Computed properties of Pb2SbCl (P4/mmm)

Pb2SbCl was modelled from Pb2AsCl (Pmm2; itself made from PbS by substitution) by replacing As by Sb.

Method
PBE: plane-wave DFT (VASP), gave the structure
PET-OMat-S: machine-learned potential, relaxed for itself

Computing times, on virtual CPUs of a shared server
Method | k-points | One run
PBE (VASP) | 8×6×8 | 60 s on 1 CPU
r2SCAN+rVV10 (VASP) | 8×6×8 | 2.3 min on 1 CPU
PET-OMat-S | n/a | under 1 s on 1 CPU
One run is the wall time to compute the 4-atom cell from scratch, at fixed geometry with those k-points, plus any analysis of its bands, orbitals and charges, which differs between methods.

A machine-learned potential finds that this structure, once disturbed, distorts and gains at least 67 meV per atom. The density of states is a broadened average over interpolated bands, and can be 20% or more from the value at the Fermi level itself. The Fermi velocity is from interpolated bands, which at times puts it 10 to 20% too low. A review of the runs doubts the density of states and mean Fermi velocity, as the k-mesh, or the interpolation on it, may be too coarse.

Properties
Property | Method and value
Formation energy (eV/atom) | PBE gives −0.322, PET-OMat-S gives −0.297
Volume per atom (Å³) | PBE gives 32.54, PET-OMat-S gives 32.75
Bulk modulus (GPa) | PET-OMat-S gives 33
Density of states at E_F (states/eV per atom) | PBE gives 0.27
Mean Fermi velocity (10⁵ m/s) | PBE gives 6.3

It has no band gap in PBE, and the states at the Fermi level are mainly Pb p and Sb p. With 11×8×11 k-points in place of 8×6×8, PBE gives a mean Fermi velocity of 7.4 × 10⁵ m/s.

Stability
At 0 K, PET-OMat-S finds it unstable, with imaginary vibration at the zone centre (down to 37i cm⁻¹).

Structure
data_Pb2SbCl
_symmetry_space_group_name_H-M 'P4/mmm'
_symmetry_Int_Tables_number 123
_cell_length_a 4.56
_cell_length_b 4.56
_cell_length_c 6.259
_cell_angle_alpha 90
_cell_angle_beta 90
_cell_angle_gamma 90
loop_
_atom_site_label
_atom_site_fract_x
_atom_site_fract_y
_atom_site_fract_z
Cl1 0 0 0.5
Sb1 0.5 0.5 0
Pb1 0 0 0
Pb2 0.5 0.5 0.5